Relaxed structures: SnGeS4

A uniaxial stress strained a sheet of SnGeS4 in its plane, at right angles to a shortest lattice vector. Positive strain is tensile. The atoms and the rest of the lattice relaxed, so that the only stress is the imposed one.

A sheet of SnGeS4, -2% uniaxial strain in its plane, at right angles to a shortest lattice vector, relaxed in PBE (GPAW):
6
Lattice="6.074 0 0 0 3.5902 0 0 0 15.9748" pbc="T T F"
S 4.963 1.795 6.526
S 2.107 0 6.559
Sn 0 0 7.987
Ge 3.037 1.795 7.987
S 3.967 0 9.416
S 1.111 1.795 9.449

A sheet of SnGeS4, -1% uniaxial strain in its plane, at right angles to a shortest lattice vector, relaxed in PBE (GPAW):
6
Lattice="6.136 0 0 0 3.5794 0 0 0 15.9748" pbc="T T F"
S 5.013 1.79 6.529
S 2.128 0 6.564
Sn 0 0 7.987
Ge 3.068 1.79 7.987
S 4.008 0 9.411
S 1.123 1.79 9.446

A sheet of SnGeS4, +1% uniaxial strain in its plane, at right angles to a shortest lattice vector, relaxed in PBE (GPAW):
6
Lattice="6.2599 0 0 0 3.5605 0 0 0 15.9748" pbc="T T F"
S 5.116 1.78 6.536
S 2.173 0 6.573
Sn 0 0 7.987
Ge 3.13 1.78 7.987
S 4.087 0 9.402
S 1.144 1.78 9.438

A sheet of SnGeS4, +2% uniaxial strain in its plane, at right angles to a shortest lattice vector, relaxed in PBE (GPAW):
6
Lattice="6.3219 0 0 0 3.5524 0 0 0 15.9748" pbc="T T F"
S 5.169 1.776 6.54
S 2.197 0 6.577
Sn 0 0 7.987
Ge 3.161 1.776 7.987
S 4.125 0 9.398
S 1.153 1.776 9.435

A sheet of SnGeS4, +2% uniaxial strain in its plane, at right angles to a shortest lattice vector, other dimensions held, relaxed in PBE (GPAW):
6
Lattice="6.3219 0 0 0 3.5695 0 0 0 15.9748" pbc="T T F"
S 5.169 1.785 6.544
S 2.196 0 6.579
Sn 0 0 7.987
Ge 3.161 1.785 7.987
S 4.126 0 9.396
S 1.153 1.785 9.431
